Relaxed structures: La2NiO4

The amount of Pb in La2NiO4 was varied, by putting it in place of one La atom in cells of 28 and 14 atoms. In each cell the atoms and the lattice relaxed.

Pb substituting for La in La2NiO4 (Cmce), 12.5% Pb, spin-polarized, relaxed in PBEsol:
28
Lattice="2.6778 -6.3099 0.0007 5.352 -0.0022 5.3552 -5.3517 0.0011 5.3549" pbc="T T T"
O 1.343 0 1.343
O -1.307 -0.011 1.379
O 2.681 -2.246 2.632
Ni 0.003 -6.284 2.682
La 2.678 -4.593 2.705
La -0.002 -1.751 2.666
O 0.004 -4.1 2.817
O 1.304 -0.073 3.983
O -1.34 -0.048 4.021
O -2.56 -4.101 5.312
O 2.546 -4.055 5.313
Ni -2.672 -6.287 5.356
La 0.009 -4.557 5.356
Pb 5.353 -4.492 5.351
O -0.018 -2.191 5.389
O 5.359 -2.092 5.385
La -2.672 -1.74 5.364
La 2.674 -1.674 5.365
Ni 0 -0.007 5.356
O -1.338 -0.015 6.693
O 1.304 -0.039 6.731
O 0.006 -4.103 7.935
Ni 0.002 -6.283 8.033
La 2.681 -4.594 8.037
O 2.683 -2.246 8.013
La -0.001 -1.752 8.027
O -1.308 -0.049 9.334
O 1.347 -0.037 9.371

Pb substituting for La in La2NiO4 (Cmce), 25% Pb, spin-polarized, relaxed in PBEsol:
14
Lattice="-5.3483 0 0 0 0.0002 -5.3479 -2.6742 -6.3057 0.0004" pbc="T T T"
O -2.674 -4.114 -5.346
O -4.041 -0.073 -3.975
O -1.307 -0.073 -3.975
Ni -5.348 -6.231 -2.674
La -2.674 -4.594 -2.675
O -5.348 -4.152 -2.671
O -2.674 -2.245 -2.673
La -5.348 -1.776 -2.673
O -4.041 -0.071 -1.373
O -1.307 -0.071 -1.373
Ni -2.674 -6.259 0
Pb -5.348 -4.436 -0.002
O -5.348 -2.053 -0.002
La -2.674 -1.686 0
